Relaxed structures from a DFT study of Li on Mg's site in MgF2 (P42/mnm)

They can include metastable forms and reference structures, such as a clean host or a free molecule. Learned potentials proposed many of the starting structures, and made any amorphous part.

A periodic cell (F52LiMg25, charge -1), relaxed in r2SCAN:
78
Lattice="9.2388 0 -3.0447 0 4.6194 -9.1341 4.6194 9.2388 0" pbc="T T T"
Mg 6.952 6.911 -10.662
F 8.326 10.159 -10.664
Mg 11.585 11.579 -10.674
F 8.306 5.557 -10.607
F 10.144 8.34 -10.65
F 10.152 12.955 -10.649
Mg 9.241 4.62 -9.2
Li 0.009 4.632 -9.133
Mg 4.61 4.622 -9.134
F 1.413 6.038 -9.133
F 5.998 6.034 -9.125
F 10.644 6.027 -9.114
F 3.226 7.843 -9.132
F 7.826 7.867 -9.125
Mg 4.621 9.236 -9.128
Mg 9.233 9.258 -9.139
F 6.04 10.606 -9.132
F 10.643 10.648 -9.145
F 7.869 12.436 -9.13
F 12.461 12.451 -9.115
F 0.94 3.688 -7.563
F 5.538 3.717 -7.615
F 3.714 5.524 -7.599
F 8.337 5.536 -7.623
Mg 2.276 6.901 -7.628
Mg 6.934 6.926 -7.618
F 5.529 8.322 -7.597
F 10.147 8.339 -7.616
F 3.715 10.137 -7.598
F 12.946 10.137 -7.601
F 8.325 10.155 -7.608
Mg 11.555 11.545 -7.612
Mg 6.907 11.565 -7.615
F 3.246 3.2 -6.079
F 7.829 3.242 -6.1
Mg 4.627 4.611 -6.087
Mg 9.246 4.626 -6.107
F 6.024 6.018 -6.088
F 10.646 6.028 -6.079
F 3.216 7.829 -6.099
F 7.838 7.839 -6.091
Mg 4.617 9.231 -6.07
Mg 9.236 9.246 -6.091
F 6.033 10.615 -6.079
F 10.618 10.657 -6.1
Mg 2.307 2.313 -4.566
Mg 6.956 2.292 -4.563
F 0.916 3.72 -4.577
F 5.537 3.702 -4.569
F 10.147 3.719 -4.58
F 3.716 5.518 -4.562
F 8.332 5.535 -4.582
Mg 2.312 6.929 -4.567
Mg 6.929 6.931 -4.56
F 5.525 8.321 -4.556
F 10.147 8.333 -4.58
F 8.325 10.141 -4.563
F 12.926 10.172 -4.615
Mg 11.586 6.957 -4.55
F 1.401 1.407 -3.064
Mg 9.241 4.621 -3.05
F 6.037 5.991 -3.053
F 3.22 7.83 -3.065
F 7.866 7.822 -3.054
F 5.995 1.421 -3.047
F 3.22 3.21 -3.034
F 7.824 3.25 -3.046
Mg 4.63 4.599 -3.038
F 10.636 6.012 -3.046
F 12.446 7.819 -3.045
Mg 4.622 9.237 -2.977
Mg 9.253 9.235 -3.045
F 5.56 8.303 -1.57
F 3.71 0.902 -1.529
Mg 2.277 2.279 -1.505
F 5.536 3.697 -1.514
F 3.718 5.517 -1.529
Mg 6.911 6.947 -1.516

A periodic cell (F52LiMg25, charge +1), relaxed in r2SCAN:
78
Lattice="9.2388 0 -3.0447 0 4.6194 -9.1341 4.6194 9.2388 0" pbc="T T T"
Mg 6.938 6.932 -10.669
F 10.161 8.341 -10.668
F 8.328 10.149 -10.667
Mg 11.569 11.567 -10.673
F 10.161 12.96 -10.666
F 8.304 5.544 -10.632
Mg 9.245 4.624 -9.181
Mg 4.624 4.624 -9.142
F 1.4 6.033 -9.14
F 6.008 6.037 -9.141
F 10.637 6.031 -9.138
F 3.233 7.84 -9.144
F 7.845 7.85 -9.142
Mg 4.624 9.241 -9.139
Mg 9.248 9.248 -9.144
F 6.029 10.63 -9.142
F 10.642 10.651 -9.15
F 7.869 12.443 -9.145
F 12.472 12.456 -9.136
F 0.943 3.7 -7.588
F 5.546 3.721 -7.623
F 3.711 5.527 -7.619
F 8.332 5.529 -7.629
Mg 2.304 6.921 -7.627
Mg 6.939 6.932 -7.621
F 5.542 8.338 -7.616
F 10.16 8.34 -7.622
F 3.71 10.146 -7.616
F 8.329 10.148 -7.622
F 12.947 10.146 -7.612
Mg 11.554 11.548 -7.617
Mg 6.934 11.555 -7.623
F 3.245 3.211 -6.096
F 7.845 3.23 -6.099
Mg 4.629 4.624 -6.097
Mg 9.246 4.629 -6.107
F 6.018 6.03 -6.098
F 10.64 6.033 -6.091
F 3.228 7.834 -6.104
F 7.85 7.837 -6.096
Mg 4.622 9.238 -6.087
Mg 9.239 9.244 -6.098
F 6.024 10.636 -6.096
F 10.623 10.656 -6.098
Mg 2.313 2.319 -4.577
Mg 6.934 2.313 -4.572
F 0.921 3.723 -4.582
F 5.54 3.72 -4.573
F 10.159 3.722 -4.579
F 3.706 5.526 -4.574
F 8.326 5.53 -4.579
Mg 2.314 6.933 -4.575
Mg 6.929 6.935 -4.574
Mg 11.565 6.948 -4.568
F 5.536 8.338 -4.565
F 10.157 8.341 -4.575
F 8.32 10.145 -4.572
F 12.923 10.166 -4.606
F 1.396 1.41 -3.057
F 5.998 1.424 -3.051
F 7.84 3.236 -3.053
Mg 4.619 4.619 -3.051
Mg 9.245 4.626 -3.057
F 6.021 6.017 -3.054
F 10.636 6.029 -3.052
F 3.23 7.837 -3.058
F 7.86 7.83 -3.054
F 12.47 7.837 -3.055
Mg 9.243 9.243 -3.053
F 3.225 3.215 -3.046
Mg 4.621 9.243 -3.014
F 5.561 8.32 -1.563
F 3.706 0.907 -1.529
Mg 2.299 2.302 -1.523
F 5.54 3.718 -1.529
F 3.706 5.526 -1.527
Mg 6.929 6.934 -1.527
Li 0.011 0.006 -0.005

A periodic cell (F52LiMg25, atomic moments summing to 0.9 μB), relaxed in r2SCAN:
78
Lattice="9.2388 0 -3.0447 0 4.6194 -9.1341 4.6194 9.2388 0" pbc="T T T"
Mg 6.936 6.927 -10.66
F 10.153 8.333 -10.658
F 8.331 10.149 -10.659
Mg 11.567 11.56 -10.661
F 10.155 12.952 -10.657
F 8.31 5.545 -10.624
Mg 9.243 4.618 -9.173
Li 0.006 4.625 -9.133
Mg 4.621 4.619 -9.133
F 1.401 6.022 -9.134
F 6.008 6.029 -9.132
F 10.641 6.022 -9.128
F 3.223 7.837 -9.135
F 7.837 7.85 -9.133
Mg 4.621 9.235 -9.13
Mg 9.243 9.243 -9.136
F 6.031 10.62 -9.134
F 10.644 10.643 -9.139
F 7.863 12.441 -9.135
F 12.465 12.453 -9.126
F 0.935 3.692 -7.581
F 5.539 3.714 -7.614
F 3.712 5.525 -7.611
F 8.334 5.529 -7.622
Mg 2.299 6.915 -7.618
Mg 6.935 6.927 -7.613
F 5.533 8.327 -7.605
F 10.152 8.332 -7.612
F 3.712 10.144 -7.607
F 8.33 10.146 -7.613
F 12.948 10.143 -7.604
Mg 11.553 11.544 -7.608
Mg 6.929 11.55 -7.616
F 3.237 3.208 -6.088
F 7.836 3.23 -6.09
Mg 4.625 4.617 -6.089
Mg 9.243 4.624 -6.1
F 6.02 6.021 -6.09
F 10.643 6.024 -6.083
F 3.22 7.832 -6.095
F 7.843 7.837 -6.088
Mg 4.62 9.233 -6.078
Mg 9.238 9.24 -6.09
F 6.027 10.627 -6.088
F 10.626 10.649 -6.09
Mg 2.31 2.313 -4.57
Mg 6.934 2.307 -4.562
F 0.914 3.714 -4.574
F 5.533 3.711 -4.565
F 10.151 3.714 -4.571
F 3.71 5.525 -4.566
F 8.33 5.53 -4.573
Mg 2.312 6.928 -4.567
Mg 6.928 6.931 -4.565
Mg 11.563 6.942 -4.56
F 5.529 8.328 -4.556
F 10.151 8.332 -4.568
F 8.324 10.143 -4.564
F 12.928 10.165 -4.597
F 1.397 1.404 -3.052
F 3.222 7.835 -3.05
F 6.001 1.416 -3.043
F 3.219 3.215 -3.039
F 7.832 3.237 -3.044
Mg 4.619 4.614 -3.042
Mg 9.242 4.622 -3.049
F 6.026 6.007 -3.045
F 10.639 6.02 -3.043
F 7.855 7.828 -3.046
F 12.462 7.835 -3.045
Mg 4.619 9.239 -3.006
Mg 9.242 9.239 -3.045
F 5.554 8.313 -1.554
F 3.707 0.905 -1.521
Mg 2.296 2.297 -1.517
F 5.532 3.708 -1.52
F 3.71 5.525 -1.52
Mg 6.927 6.93 -1.518

A periodic cell (F52LiMg25, charge -1), relaxed in r2SCAN:
78
Lattice="9.2388 0 -3.0447 0 4.6194 -9.1341 4.6194 9.2388 0" pbc="T T T"
Mg 11.597 11.561 -10.652
F 8.315 5.543 -10.562
Mg 6.968 6.892 -10.643
F 10.159 8.321 -10.632
F 8.344 10.142 -10.642
F 10.164 12.938 -10.629
Mg 9.253 4.605 -9.176
Mg 4.622 4.608 -9.115
F 1.446 6.005 -9.112
F 6.009 6.018 -9.102
F 10.659 6.008 -9.094
F 3.239 7.826 -9.114
F 7.841 7.851 -9.103
Mg 4.635 9.217 -9.107
Mg 9.25 9.237 -9.12
F 6.045 10.599 -9.113
F 10.654 10.63 -9.125
F 7.869 12.428 -9.112
F 12.476 12.432 -9.095
Li 4.751 13.737 -9.109
F 5.546 3.695 -7.6
F 3.732 5.506 -7.576
F 8.352 5.524 -7.599
Mg 2.293 6.883 -7.608
Mg 6.948 6.911 -7.599
F 5.545 8.306 -7.578
F 10.164 8.32 -7.596
F 3.726 10.117 -7.577
F 8.339 10.137 -7.593
F 12.96 10.12 -7.585
Mg 6.928 11.539 -7.59
Mg 11.568 11.528 -7.593
F 0.956 3.664 -7.543
F 3.263 3.18 -6.058
F 7.835 3.238 -6.088
Mg 4.641 4.593 -6.068
Mg 9.26 4.609 -6.087
F 6.038 6.001 -6.069
F 10.66 6.009 -6.061
F 3.233 7.809 -6.08
F 7.853 7.826 -6.071
Mg 4.63 9.213 -6.053
Mg 9.254 9.229 -6.072
F 6.049 10.594 -6.057
F 10.624 10.645 -6.087
F 0.931 3.701 -4.558
F 5.552 3.687 -4.551
F 10.159 3.698 -4.56
F 8.348 5.521 -4.561
F 10.162 8.315 -4.559
F 12.925 10.176 -4.644
Mg 2.324 2.294 -4.547
Mg 6.967 2.28 -4.547
F 3.729 5.5 -4.544
Mg 2.327 6.908 -4.547
Mg 6.944 6.915 -4.543
Mg 11.602 6.939 -4.532
F 5.539 8.301 -4.537
F 8.342 10.123 -4.546
F 1.421 1.384 -3.047
F 6.008 1.407 -3.029
F 3.233 3.193 -3.014
F 7.833 3.239 -3.026
Mg 4.644 4.58 -3.022
Mg 9.253 4.605 -3.032
F 6.049 5.976 -3.034
F 10.649 5.998 -3.027
F 3.234 7.811 -3.047
F 7.875 7.811 -3.033
F 12.472 7.784 -3.024
Mg 4.633 9.221 -2.96
Mg 9.27 9.222 -3.026
F 3.726 0.886 -1.513
Mg 2.29 2.259 -1.487
F 5.549 3.683 -1.494
F 3.733 5.496 -1.511
Mg 6.93 6.923 -1.501
F 5.568 8.282 -1.536

A periodic cell (F128LiMg63, charge -1), relaxed in r2SCAN:
192
Lattice="-9.2388 -9.2388 0 9.2388 -9.2388 0 0 -9.2388 12.1788" pbc="T T T"
Li 0.005 -18.469 0
F 1.417 -17.057 0
F -1.421 -15.221 0
Mg 0.002 -13.867 0
F -3.217 -12.455 0
F 1.397 -12.451 0
F -5.982 -10.662 0
F -1.397 -10.635 0
F 3.214 -10.636 0
Mg -4.631 -9.237 0
Mg 0 -9.239 0
Mg 4.632 -9.241 0
F -3.214 -7.842 0
F 1.397 -7.842 0
F 5.983 -7.816 0
F -6.009 -6.009 0
F -1.397 -6.027 0
F 3.217 -6.023 0
Mg -4.619 -4.62 0
Mg -0.002 -4.61 0
Mg 4.62 -4.619 0
F 1.422 -3.257 0
F -3.23 -3.231 0
F -1.419 -1.421 0
Mg -2.294 -16.182 1.515
Mg 2.279 -16.197 1.502
F -3.712 -14.765 1.528
F 0.912 -14.75 1.532
F -5.527 -12.953 1.528
F -0.904 -12.933 1.524
F 3.705 -12.944 1.523
Mg -6.944 -11.534 1.514
Mg -2.309 -11.547 1.523
Mg 2.31 -11.547 1.524
Mg 6.96 -11.519 1.502
F 5.513 -10.151 1.532
F -3.696 -10.142 1.524
F 0.908 -10.147 1.527
F -5.513 -8.327 1.532
F -0.908 -8.332 1.527
F 3.696 -8.335 1.524
Mg -2.309 -6.93 1.524
Mg 2.31 -6.93 1.523
F -3.705 -5.535 1.523
F 0.904 -5.545 1.524
F -0.912 -3.728 1.532
F -0.941 -17.535 1.578
F -8.296 -10.18 1.578
Mg 0 -18.478 2.973
F 3.221 -15.257 3.036
Mg -4.619 -13.859 3.044
Mg -0.001 -13.856 3.043
Mg 4.62 -13.858 3.036
F 6.018 -12.46 3.035
Mg -4.619 -9.24 3.043
Mg 4.619 -9.237 3.043
F 1.398 -7.842 3.05
Mg 0.002 -4.621 3.044
F -3.251 -17.059 3.055
F 1.407 -17.069 3.063
F -1.418 -15.225 3.055
F -7.821 -12.491 3.055
F -3.217 -12.455 3.05
F 1.398 -12.451 3.052
F -5.987 -10.657 3.055
F -1.398 -10.637 3.051
F 3.214 -10.636 3.052
F 7.832 -10.647 3.063
Mg 0 -9.239 3.055
F -3.213 -7.841 3.052
F -1.397 -6.027 3.052
F 3.217 -6.023 3.051
F 0.912 -19.389 4.558
F -0.911 -17.566 4.558
F 3.718 -17.564 4.571
Mg -2.306 -16.171 4.554
Mg 2.311 -16.166 4.555
F -3.711 -14.766 4.575
F 0.913 -14.759 4.571
F 5.531 -14.769 4.565
F -5.527 -12.951 4.575
F 8.325 -12.957 4.571
F -0.906 -12.941 4.572
F 3.709 -12.947 4.565
Mg 6.928 -11.55 4.555
Mg -6.932 -11.545 4.554
Mg -2.308 -11.547 4.573
Mg 2.309 -11.547 4.574
F 5.522 -10.152 4.571
F -3.703 -10.146 4.572
F 0.909 -10.147 4.58
F -0.908 -8.331 4.58
F 3.703 -8.332 4.572
Mg -2.308 -6.931 4.574
Mg 2.308 -6.932 4.573
F 0.907 -5.537 4.572
F -1.401 -19.879 6.085
Mg 0 -18.478 6.062
F -3.22 -17.077 6.084
F 1.402 -17.076 6.085
F 6.019 -17.078 6.095
F -6.019 -15.258 6.093
F -1.4 -15.258 6.084
F 3.221 -15.257 6.086
F 7.839 -15.258 6.094
Mg -4.619 -13.859 6.093
Mg 0 -13.858 6.09
Mg 4.62 -13.858 6.085
F -7.839 -12.458 6.085
F -3.22 -12.459 6.093
F 1.4 -12.459 6.095
F 6.019 -12.459 6.086
F -6.019 -10.639 6.084
F -1.401 -10.64 6.094
F 3.221 -10.639 6.094
Mg -4.619 -9.239 6.09
Mg 0 -9.239 6.117
Mg 4.62 -9.239 6.09
F 1.402 -7.837 6.094
Mg 0 -4.62 6.09
F -0.907 -22.18 7.607
Mg -2.308 -20.785 7.606
Mg 2.309 -20.785 7.605
F -3.702 -19.384 7.607
F 0.909 -19.386 7.599
F -5.522 -17.565 7.608
F -0.909 -17.569 7.599
F 3.703 -17.571 7.607
Mg -6.927 -16.166 7.623
Mg -2.308 -16.169 7.605
Mg 2.309 -16.169 7.606
Mg 6.933 -16.171 7.625
F -8.325 -14.759 7.608
F -3.709 -14.77 7.614
F 0.907 -14.776 7.607
F 5.528 -14.766 7.604
F -0.913 -12.958 7.608
F 3.712 -12.951 7.604
F -5.53 -12.948 7.614
Mg -2.311 -11.551 7.624
Mg 2.307 -11.545 7.625
F -3.717 -10.152 7.608
F 0.912 -10.15 7.621
F -0.911 -8.328 7.621
Mg -0.001 -23.095 9.135
F -3.217 -21.693 9.128
F 1.398 -21.689 9.127
F -1.398 -19.875 9.129
F 3.213 -19.875 9.127
Mg -4.619 -18.48 9.136
Mg 0 -18.477 9.124
Mg 4.619 -18.476 9.136
F -7.832 -17.069 9.116
F -3.213 -17.081 9.127
F 1.399 -17.08 9.128
F 5.988 -17.06 9.124
F -6.018 -15.257 9.143
F -1.398 -15.266 9.127
F 3.218 -15.261 9.129
F 7.821 -15.226 9.124
Mg -4.619 -13.858 9.143
Mg 0.002 -13.861 9.136
Mg 4.62 -13.858 9.135
F -3.221 -12.46 9.143
F 1.418 -12.491 9.124
F 3.252 -10.658 9.124
F -1.406 -10.647 9.116
Mg 0 -9.239 9.206
F 0.913 -23.988 10.647
F 5.513 -19.39 10.647
F -5.513 -17.566 10.647
F 8.299 -17.535 10.601
F -0.912 -12.967 10.647
F 0.944 -10.179 10.6
F -0.904 -22.172 10.655
F 3.705 -22.182 10.656
Mg -2.309 -20.786 10.656
Mg 2.309 -20.786 10.655
F -3.696 -19.381 10.655
F 0.908 -19.385 10.652
F -0.907 -17.57 10.652
F 3.696 -17.575 10.655
Mg -6.96 -16.197 10.677
Mg -2.309 -16.17 10.655
Mg 2.31 -16.17 10.656
Mg 6.945 -16.182 10.665
F -3.705 -14.773 10.656
F 0.904 -14.783 10.655
F 5.527 -14.764 10.651
F 3.713 -12.951 10.651
Mg -2.279 -11.519 10.677
Mg 2.294 -11.534 10.664

A periodic cell (F52LiMg25, charge -1), relaxed in HSE06:
78
Lattice="9.2388 0 -3.0447 0 4.6194 -9.1341 4.6194 9.2388 0" pbc="T T T"
Mg 6.952 6.911 -10.662
F 8.326 10.159 -10.664
Mg 11.585 11.579 -10.674
F 8.306 5.557 -10.607
F 10.144 8.34 -10.65
F 10.152 12.955 -10.649
Mg 9.241 4.62 -9.2
Li 0.009 4.632 -9.133
Mg 4.61 4.622 -9.134
F 1.413 6.038 -9.133
F 5.998 6.034 -9.125
F 10.644 6.027 -9.114
F 3.226 7.843 -9.132
F 7.826 7.867 -9.125
Mg 4.621 9.236 -9.128
Mg 9.233 9.258 -9.139
F 6.04 10.606 -9.132
F 10.643 10.648 -9.145
F 7.869 12.436 -9.13
F 12.461 12.451 -9.115
F 0.94 3.688 -7.563
F 5.538 3.717 -7.615
F 3.714 5.524 -7.599
F 8.337 5.536 -7.623
Mg 2.276 6.901 -7.628
Mg 6.934 6.926 -7.618
F 5.529 8.322 -7.597
F 10.147 8.339 -7.616
F 3.715 10.137 -7.598
F 12.946 10.137 -7.601
F 8.325 10.155 -7.608
Mg 11.555 11.545 -7.612
Mg 6.907 11.565 -7.615
F 3.246 3.2 -6.079
F 7.829 3.242 -6.1
Mg 4.627 4.611 -6.087
Mg 9.246 4.626 -6.107
F 6.024 6.018 -6.088
F 10.646 6.028 -6.079
F 3.216 7.829 -6.099
F 7.838 7.839 -6.091
Mg 4.617 9.231 -6.07
Mg 9.236 9.246 -6.091
F 6.033 10.615 -6.079
F 10.618 10.657 -6.1
Mg 2.307 2.313 -4.566
Mg 6.956 2.292 -4.563
F 0.916 3.72 -4.577
F 5.537 3.702 -4.569
F 10.147 3.719 -4.58
F 3.716 5.518 -4.562
F 8.332 5.535 -4.582
Mg 2.312 6.929 -4.567
Mg 6.929 6.931 -4.56
F 5.525 8.321 -4.556
F 10.147 8.333 -4.58
F 8.325 10.141 -4.563
F 12.926 10.172 -4.615
Mg 11.586 6.957 -4.55
F 1.401 1.407 -3.064
Mg 9.241 4.621 -3.05
F 6.037 5.991 -3.053
F 3.22 7.83 -3.065
F 7.866 7.822 -3.054
F 5.995 1.421 -3.047
F 3.22 3.21 -3.034
F 7.824 3.25 -3.046
Mg 4.63 4.599 -3.038
F 10.636 6.012 -3.046
F 12.446 7.819 -3.045
Mg 4.622 9.237 -2.977
Mg 9.253 9.235 -3.045
F 5.56 8.303 -1.57
F 3.71 0.902 -1.529
Mg 2.277 2.279 -1.505
F 5.536 3.697 -1.514
F 3.718 5.517 -1.529
Mg 6.911 6.947 -1.516

A periodic cell (F52LiMg25, net moment 1 μB), relaxed in HSE06:
78
Lattice="9.2388 0 -3.0447 0 4.6194 -9.1341 4.6194 9.2388 0" pbc="T T T"
F 8.344 5.568 -10.651
Mg 6.939 6.922 -10.664
F 10.142 8.286 -10.676
Mg 11.548 11.539 -10.66
F 10.143 12.953 -10.658
F 8.335 10.145 -10.649
Mg 9.251 4.635 -9.189
Mg 4.64 4.614 -9.137
F 1.296 5.915 -9.131
F 6.015 6.026 -9.136
F 10.67 6.039 -9.118
F 3.183 7.8 -9.131
F 7.827 7.855 -9.133
Mg 4.622 9.242 -9.127
Mg 9.235 9.238 -9.13
F 6.025 10.634 -9.137
F 10.646 10.627 -9.132
F 7.874 12.451 -9.136
F 12.466 12.454 -9.144
F 0.957 3.74 -7.614
F 5.54 3.723 -7.612
F 3.687 5.534 -7.632
F 8.342 5.537 -7.631
Mg 6.936 6.93 -7.617
F 5.512 8.315 -7.605
F 10.149 8.325 -7.609
F 3.695 10.109 -7.598
F 8.333 10.153 -7.612
F 12.974 10.162 -7.589
Mg 6.934 11.57 -7.631
Mg 11.565 11.55 -7.615
Mg 2.37 6.987 -7.522
F 3.242 3.222 -6.1
F 7.839 3.231 -6.096
Mg 4.632 4.621 -6.088
Mg 9.237 4.616 -6.112
F 6.018 6.032 -6.093
F 10.649 6.003 -6.075
F 7.837 7.846 -6.096
Mg 9.242 9.247 -6.092
Mg 4.645 9.257 -6.062
F 10.642 10.646 -6.094
F 6.03 10.651 -6.109
F 3.246 7.862 -6.035
F 8.345 0.946 -4.565
Mg 2.313 2.319 -4.598
Mg 6.942 2.303 -4.565
F 0.917 3.722 -4.588
F 5.548 3.723 -4.573
F 10.143 3.67 -4.551
F 3.732 5.54 -4.568
F 8.331 5.525 -4.587
Mg 6.937 6.942 -4.568
F 10.142 8.325 -4.577
F 8.327 10.148 -4.568
Mg 2.319 6.931 -4.528
Mg 11.548 6.92 -4.547
F 5.552 8.353 -4.541
F 1.424 1.432 -3.055
F 3.248 3.245 -3.093
Mg 9.213 4.625 -3.05
Mg 9.248 9.235 -3.052
F 6 1.412 -3.045
F 7.815 3.246 -3.044
Mg 4.654 4.635 -3.048
F 6.037 6.029 -3.038
F 10.616 5.986 -3.04
F 3.231 7.835 -3.019
F 7.864 7.831 -3.047
F 12.413 7.766 -3.037
Li 13.666 9.058 -3.042
Mg 4.635 9.257 -2.985
Mg 2.37 2.37 -1.605
F 3.679 0.912 -1.504
F 5.512 3.694 -1.513
F 3.699 5.492 -1.523
Mg 6.937 6.95 -1.515
F 5.582 8.36 -1.52

A periodic cell (F52LiMg25, charge +1), relaxed in HSE06:
78
Lattice="9.2388 0 -3.0447 0 4.6194 -9.1341 4.6194 9.2388 0" pbc="T T T"
Mg 6.934 6.937 -10.666
F 10.158 8.337 -10.671
F 8.329 10.145 -10.664
Mg 11.561 11.558 -10.668
F 10.162 12.962 -10.669
F 8.308 5.541 -10.634
Mg 9.246 4.623 -9.169
Mg 4.627 4.622 -9.14
F 1.399 6.031 -9.14
F 6.013 6.034 -9.142
F 10.636 6.028 -9.144
F 3.23 7.837 -9.142
F 7.849 7.843 -9.143
Mg 4.624 9.238 -9.139
Mg 9.249 9.245 -9.142
F 6.024 10.64 -9.142
F 10.642 10.649 -9.147
F 7.86 12.449 -9.146
F 12.472 12.457 -9.143
F 0.939 3.702 -7.591
F 5.545 3.721 -7.623
F 3.707 5.524 -7.623
F 8.329 5.528 -7.628
Mg 2.311 6.927 -7.621
Mg 6.937 6.934 -7.617
F 5.541 8.34 -7.617
F 10.161 8.34 -7.62
F 3.712 10.15 -7.62
F 8.33 10.146 -7.623
F 12.947 10.148 -7.616
Mg 11.552 11.549 -7.618
Mg 6.939 11.55 -7.621
F 3.239 3.214 -6.098
F 7.848 3.224 -6.098
Mg 4.628 4.624 -6.096
Mg 9.245 4.63 -6.107
F 6.017 6.03 -6.099
F 10.639 6.031 -6.095
F 3.228 7.836 -6.1
F 7.851 7.837 -6.096
Mg 4.623 9.237 -6.089
Mg 9.239 9.243 -6.099
F 6.02 10.643 -6.097
F 10.629 10.653 -6.097
Mg 2.316 2.318 -4.577
Mg 6.929 2.317 -4.574
F 0.921 3.719 -4.579
F 5.539 3.721 -4.572
F 10.156 3.718 -4.576
F 3.706 5.527 -4.575
F 8.326 5.527 -4.577
Mg 2.314 6.933 -4.575
Mg 6.93 6.934 -4.578
Mg 11.557 6.94 -4.574
F 5.538 8.339 -4.566
F 10.161 8.344 -4.572
F 8.323 10.146 -4.572
F 12.928 10.165 -4.604
F 1.396 1.41 -3.051
F 7.845 3.226 -3.053
Mg 4.619 4.622 -3.054
Mg 9.244 4.63 -3.056
F 6.019 6.024 -3.053
F 10.638 6.031 -3.052
F 3.231 7.839 -3.052
F 7.854 7.833 -3.053
F 12.469 7.836 -3.055
Mg 9.24 9.245 -3.055
F 6.007 1.419 -3.049
F 3.226 3.217 -3.048
Mg 4.622 9.244 -3.026
F 5.559 8.325 -1.561
F 3.706 0.905 -1.525
Mg 2.307 2.309 -1.527
F 5.539 3.722 -1.531
F 3.71 5.531 -1.524
Mg 6.934 6.93 -1.529
Li 0.009 0.005 -0.006

A periodic cell (F52LiMg25, net moment 1 μB), relaxed in HSE06:
78
Lattice="9.2388 0 -3.0447 0 4.6194 -9.1341 4.6194 9.2388 0" pbc="T T T"
Mg 6.929 6.932 -10.662
F 10.153 8.327 -10.661
F 8.337 10.146 -10.656
F 10.16 12.952 -10.661
F 8.317 5.537 -10.639
Mg 11.553 11.547 -10.648
Mg 9.241 4.618 -9.158
Li 0.006 4.625 -9.133
Mg 4.625 4.617 -9.134
F 1.393 6.014 -9.135
F 6.014 6.026 -9.136
F 10.64 6.021 -9.135
F 3.219 7.835 -9.134
F 7.838 7.841 -9.136
Mg 4.623 9.235 -9.131
Mg 9.242 9.235 -9.134
F 6.029 10.627 -9.134
F 10.642 10.638 -9.131
F 7.857 12.446 -9.135
F 12.461 12.454 -9.133
F 0.925 3.699 -7.595
F 5.537 3.713 -7.613
F 3.707 5.525 -7.616
F 8.332 5.526 -7.618
Mg 2.311 6.927 -7.607
Mg 6.935 6.926 -7.614
F 5.53 8.327 -7.608
F 10.153 8.329 -7.61
F 3.712 10.149 -7.613
F 8.333 10.142 -7.612
F 12.951 10.144 -7.607
Mg 6.935 11.544 -7.618
Mg 11.554 11.544 -7.605
F 3.229 3.213 -6.093
F 7.838 3.222 -6.086
Mg 4.622 4.619 -6.091
Mg 9.239 4.619 -6.096
F 6.02 6.022 -6.09
F 10.641 6.019 -6.09
F 3.222 7.838 -6.089
F 7.843 7.836 -6.088
Mg 4.624 9.239 -6.082
Mg 9.241 9.239 -6.087
F 6.025 10.635 -6.092
F 10.633 10.644 -6.086
Mg 2.309 2.313 -4.573
Mg 6.928 2.313 -4.56
F 0.911 3.713 -4.572
F 5.53 3.715 -4.566
F 10.152 3.71 -4.565
F 3.71 5.528 -4.568
F 8.333 5.531 -4.57
Mg 2.312 6.929 -4.567
Mg 6.928 6.931 -4.564
Mg 11.551 6.929 -4.573
F 5.53 8.331 -4.56
F 10.157 8.332 -4.561
F 8.325 10.144 -4.565
F 12.937 10.157 -4.584
F 1.401 1.403 -3.046
F 6.005 1.411 -3.043
F 3.221 3.22 -3.047
F 7.834 3.23 -3.044
Mg 4.62 4.622 -3.044
Mg 9.24 4.622 -3.047
F 6.025 6.016 -3.042
F 10.644 6.024 -3.044
F 3.222 7.836 -3.043
F 7.849 7.831 -3.042
F 12.472 7.846 -3.044
Mg 4.621 9.239 -3.02
Mg 9.238 9.241 -3.044
F 3.704 0.905 -1.517
Mg 2.309 2.31 -1.529
F 5.526 3.711 -1.522
F 3.71 5.531 -1.516
Mg 6.934 6.925 -1.516
F 5.545 8.32 -1.539
